Computed properties of TaZrTe2S2 (P2/m)

This crystal was modelled from TaPtS4 (P2/m; itself made from PtSe2 by substitution) by replacing Pt by Zr, then replacing 50% of the S by Te in an ordered pattern.

Structure relaxed by PBE+D3(BJ) in the program VASP.

Computing times, on virtual CPUs of a shared server
Method | k-points | One run
PBE+D3(BJ) (VASP) | 7×11×6 | 3.6 min on 1 CPU
r2SCAN+rVV10 (VASP) | 7×11×6 | 3.2 min on 6 CPUs
One run is the wall time to compute the 6-atom cell from scratch, at fixed geometry with those k-points, plus any analysis of its bands, orbitals and charges, which differs between methods.

The density of states is a broadened average over interpolated bands, and can be 20% or more from the value at the Fermi level itself. The formation energy's elemental references include the S8 molecule.

Method | Formation energy (eV/atom) | Volume per atom (Å³) | Density of states within 0.4 eV of E_F (states/eV per atom)
PBE+D3(BJ) | −0.967 | 23.46 | 0.47

It has no band gap in PBE+D3(BJ), and the states at the Fermi level are mainly Ta d and Zr d.

Its PBE+D3(BJ) energy of mixing from TaZrS4 and TaZrTe4 in the P2/m structure is +19 meV/atom.

The crystal is monoclinic (P2/m). Its primitive cell in extended XYZ format, in Å:
6
Lattice="6.4316 0 0.2494 0 3.5264 0 0.2557 0 6.2161" pbc="T T T"
S 1.639 1.763 5.163
S 5.049 1.763 1.303
Te 4.627 0 4.545
Te 2.06 0 1.92
Ta 0 0 0
Zr 0.128 1.763 3.108